Relaxed structures: TaS2

Sheets with different numbers of (0001) layers were taken from layered TaS2, stacked as in the bulk. Each sheet stands free in vacuum, and its atoms and in-plane lattice relaxed.

TaS2 (R-3m), relaxed in vdW-DF-cx (SIESTA):
{"group": "R-3m", "cell": {"a": 3.337, "c": 35.224}, "sites": [["S", "6c", 0, 0, 0.2073], ["S", "6c", 0, 0, 0.3717], ["Ta", "6c", 0, 0, 0.0822]]}

A sheet of TaS2 (R-3m), 1 layer, relaxed in vdW-DF-cx (SIESTA):
3
Lattice="3.3445 0 0 -1.6722 2.8964 0 0 0 16.0911" pbc="T T F"
S 1.672 0.965 6.506
Ta 0 0 8.045
S 0 1.931 9.584

A sheet of TaS2 (R-3m), 2 layers, relaxed in vdW-DF-cx (SIESTA):
6
Lattice="3.3404 0 0 -1.6702 2.8928 0 0 0 22.0434" pbc="T T F"
S 1.67 0.964 6.513
Ta 0 0 8.058
S 0 1.929 9.597
S 0 0 12.446
Ta 0 1.929 13.985
S 1.67 0.964 15.53

A sheet of TaS2 (R-3m), 3 layers, relaxed in vdW-DF-cx (SIESTA):
9
Lattice="3.3395 0 0 -1.6697 2.8921 0 0 0 27.8199" pbc="T T F"
S 1.67 0.964 6.513
Ta 0 0 8.058
S 0 1.928 9.597
S 0 0 12.447
Ta 0 1.928 13.991
S 1.67 0.964 15.534
S 0 0 18.229
Ta 0 1.928 19.768
S 1.67 0.964 21.314

A sheet of TaS2 (R-3m), 4 layers, relaxed in vdW-DF-cx (SIESTA):
12
Lattice="3.3388 0 0 -1.6694 2.8915 0 0 0 33.7721" pbc="T T F"
S 1.669 0.964 6.503
Ta 0 0 8.049
S 0 1.928 9.589
S 0 0 12.448
Ta 0 1.928 13.992
S 1.669 0.964 15.535
S 0 0 18.237
Ta 0 1.928 19.78
S 1.669 0.964 21.324
S 0 1.928 24.183
Ta 1.669 0.964 25.723
S 0 0 27.269
